Pd4GeSi (C2/m)

The starting structure is that of Pt2Si (I4/mmm), with half of the Si replaced by Ge and Pt replaced by Pd in one ordered arrangement.

We optimised the atoms and lattice with plane-wave PBEsol in VASP, keeping the symmetry.

Computing times, on virtual CPUs of a shared server
Method | k-points | One run
PBEsol (VASP) | 11×11×6 | 3.2 min on 2 CPUs
One run is the wall time to compute the 6-atom cell from scratch, at fixed geometry with those k-points, plus any analysis of its bands, orbitals and charges, which differs between methods.

The density of states is a broadened average over interpolated bands, and can be 20% or more from the value at the Fermi level itself.

The crystal is monoclinic (C2/m). Its primitive cell in extended XYZ format, in Å:
6
Lattice="3.5921 -1.9649 0.0031 3.5921 1.9649 0.0031 -2.8224 0 6.6381" pbc="T T T"
Si 2.181 0 3.322
Ge 0 0 0
Pd 2.045 0 5.751
Pd 4.536 0 4.11
Pd -0.174 0 2.535
Pd 2.317 0 0.893

The machine-learned potential PET-OMAD-S relaxes the crystal into a higher symmetry, or very nearly so.

Property | PBEsol
Formation energy (eV/atom) | −0.563
Volume per atom (Å³) | 15.62
Density of states at E_F (states/eV per atom) | 0.34

It has no band gap in PBEsol.